Relaxed structures: TiO2

In TiO2, one O atom in 16 (site 2 of 2) was replaced by H or Ge. All runs used one cell of 24 atoms, in which the atoms and the lattice relaxed.

H substituting for O (site 2 of 2) in TiO2 (Pnma), 1 in 16, spin-polarized, relaxed in r2SCAN:
24
Lattice="0.0407 2.9604 4.9261 0.0407 -2.9604 4.9261 9.4613 0 0.0776" pbc="T T T"
O 5.042 -0.699 1.574
O 2.544 0.74 1.774
Ti 6.096 0.74 2.166
Ti 3.394 -0.812 2.728
O 6.941 -0.723 3.264
H 4.428 0.74 3.458
O 9.196 -2.22 4.016
O 9.216 0.74 3.982
O 2.247 -0.733 4.235
O 2.247 2.213 4.235
Ti 8.209 -0.726 4.683
Ti 8.209 2.206 4.683
Ti 1.333 0.74 5.175
Ti 1.356 -2.22 5.291
O 7.332 -2.22 5.706
O 7.32 0.74 5.714
O 0.336 -0.732 5.908
O 0.336 2.212 5.908
O 5.083 -0.781 6.5
O 2.586 0.74 6.634
Ti 6.086 0.74 7.248
Ti 3.435 -0.668 7.654
O 6.982 -0.757 8.19
O 4.557 0.74 8.434

H substituting for O (site 2 of 2) in TiO2 (Pnma), 1 in 16, spin-polarized, relaxed in PBEsol:
24
Lattice="0.0464 2.949 4.9256 0.0464 -2.949 4.9256 9.453 0 0.0886" pbc="T T T"
O 5.063 -0.687 1.601
O 2.569 0.737 1.695
Ti 6.114 0.737 2.262
Ti 3.398 -0.793 2.645
O 6.899 -0.73 3.365
H 4.392 0.737 3.448
O 9.177 -2.212 4.037
O 9.183 0.737 4.004
O 2.24 -0.723 4.151
O 2.24 2.198 4.151
Ti 8.209 -0.724 4.769
Ti 8.209 2.198 4.769
Ti 1.337 0.737 5.097
Ti 1.354 -2.212 5.194
O 7.378 -2.212 5.813
O 7.342 0.737 5.805
O 0.377 -0.731 5.891
O 0.377 2.206 5.891
O 5.11 -0.787 6.526
O 2.616 0.737 6.567
Ti 6.09 0.737 7.321
Ti 3.445 -0.682 7.57
O 6.945 -0.745 8.291
O 4.486 0.737 8.414

Ge substituting for O (site 2 of 2) in TiO2 (Pnma), 1 in 16, spin-polarized, relaxed in r2SCAN:
24
Lattice="0.1612 2.9785 5.1915 0.1612 -2.9785 5.1915 9.2637 0 0.3079" pbc="T T T"
O 4.994 -0.606 1.839
O 2.53 0.745 1.807
Ti 6.187 0.745 2.397
Ti 3.334 -0.786 2.772
O 6.952 -0.735 3.528
O 9.232 -2.234 4.391
O 9.225 0.745 4.438
O 2.528 -0.588 4.583
O 2.528 2.077 4.583
Ge 4.102 0.745 4.915
Ti 8.152 -0.736 4.996
Ti 8.152 2.226 4.996
Ti 1.458 -2.234 5.514
Ti 1.356 0.745 5.629
O 7.322 -2.234 6.036
O 0.418 -0.798 6.138
O 7.251 0.745 6.057
O 0.418 2.287 6.138
O 5.155 -0.884 7.03
O 2.362 0.745 7.289
Ti 6.187 0.745 7.731
Ti 3.495 -0.703 7.964
O 7.114 -0.755 8.72
O 4.581 0.745 8.801

Ge substituting for O (site 2 of 2) in TiO2 (Pnma), 1 in 16, spin-polarized, relaxed in PBEsol:
24
Lattice="0.1476 2.9625 5.201 0.1476 -2.9625 5.201 9.1754 0 0.287" pbc="T T T"
O 4.925 -0.624 1.808
O 2.497 0.741 1.815
Ti 6.107 0.741 2.402
Ti 3.288 -0.786 2.771
O 6.867 -0.74 3.517
O 9.148 -2.222 4.386
O 9.131 0.741 4.43
O 2.505 -0.594 4.574
O 2.505 2.075 4.574
Ge 4.112 0.741 4.927
Ti 8.057 -0.734 5.014
Ti 8.057 2.215 5.014
Ti 1.426 -2.222 5.506
Ti 1.347 0.741 5.595
O 7.225 -2.222 6.043
O 0.403 -0.795 6.148
O 7.15 0.741 6.057
O 0.403 2.276 6.148
O 5.073 -0.857 7.009
O 2.336 0.741 7.279
Ti 6.107 0.741 7.741
Ti 3.435 -0.695 7.972
O 7.015 -0.741 8.718
O 4.528 0.741 8.816
